Monoclinic HfTiTe4 from first principles

This crystal was built from HfTiS4 (Pc; itself made from HfO2 by substitution) by replacing S by Te.

PBE: plane-wave DFT (GPAW), gave the structure
PET-MAD-S 1.6: machine-learned potential, relaxed for itself
PBEsol: plane-wave DFT (VASP), relaxed for itself

Computing times, on virtual CPUs of a shared server
Method | k-points | One run
PBE (GPAW) | 4×4×4 | 3.4 min on 4 CPUs
PBEsol (VASP) | 4×4×4 | not given
TPSS (VASP) | 4×4×4 | not given
PET-MAD-S 1.6 | n/a | under 1 s on 1 CPU
One run is the wall time to compute the 12-atom cell from scratch, at fixed geometry with those k-points, plus any analysis of its bands, orbitals and charges, which differs between methods.

Monoclinic, Pc (No. 7), with a = 6.861 Å, b = 6.824 Å, c = 7.082 Å, β = 90.9°
Te 2a (0.633, 0.092, 0.393), 2a (0.140, 0.078, 0.120), 2a (0.494, 0.564, 0.250), 2a (0.007, 0.569, 0.245)
Ti 2a (0.249, 0.277, 0.433)
Hf 2a (0.751, 0.277, 0.060)

Hf has 7 Te at 2.80 to 3.05 Å; Ti has 7 Te at 2.69 to 2.99 Å.

Property | PBE | PET-MAD-S 1.6 | PBEsol
Formation energy (eV/atom) | −0.561 | −0.708 | −0.575
Volume per atom (Å³) | 27.63 | 27.69 | 26.34
Bulk modulus (GPa) | n/a | 63 | n/a

It has no band gap in PBE.

At 0 K, PET-MAD-S 1.6 finds no imaginary vibration in a supercell of 48 atoms.